Trigonal Ti3Ta2VC6 from first principles

Ti3Ta2VC6 was derived from Ti3Ta2NbC6 (P3m1; itself made from TaC by substitution) by replacing Nb by V.

Structure relaxed by PBEsol in the program Quantum ESPRESSO. Relaxed separately: the machine-learned potential PET-OMat-S.

Computing times, on virtual CPUs of a shared server
Method | k-points | One run
PBEsol (Quantum ESPRESSO) | 13×13×2 | 4.4 min on 8 CPUs
r2SCAN (VASP) | 13×13×2 | not given
PET-OMat-S | n/a | under 1 s on 1 CPU
One run is the wall time to compute the 12-atom cell from scratch, at fixed geometry with those k-points, plus any analysis of its bands, orbitals and charges, which differs between methods.

The density of states is a broadened average over interpolated bands, and can be 20% or more from the value at the Fermi level itself. The formation energy's elemental references include diamond-cubic C.

The crystal is trigonal (P3m1). Its primitive cell in extended XYZ format, in Å:
12
Lattice="-1.529 2.6484 0 -1.529 -2.6484 0 0 0 14.9192" pbc="T T T"
C -1.529 0.883 1.327
C 0 0 3.801
C -1.529 -0.883 6.1
C -1.529 0.883 8.577
C 0 0 11.173
C -1.529 -0.883 13.773
Ti 0 0 0.118
Ti -1.529 -0.883 2.578
Ti 0 0 7.313
V -1.529 0.883 4.947
Ta -1.529 -0.883 9.871
Ta -1.529 0.883 12.479

Formation energy (eV/atom): PBEsol gives −0.790, PET-OMat-S gives −0.747
Volume per atom (Å³): PBEsol gives 10.07, PET-OMat-S gives 10.37
Bulk modulus (GPa): PET-OMat-S gives 275
Density of states within 0.4 eV of E_F (states/eV per atom): PBEsol gives 0.31

It has no band gap in PBEsol, and the states at the Fermi level are mainly Ti d, V d and Ta d.

At 0 K, PET-OMat-S finds no imaginary vibration in a supercell of 48 atoms.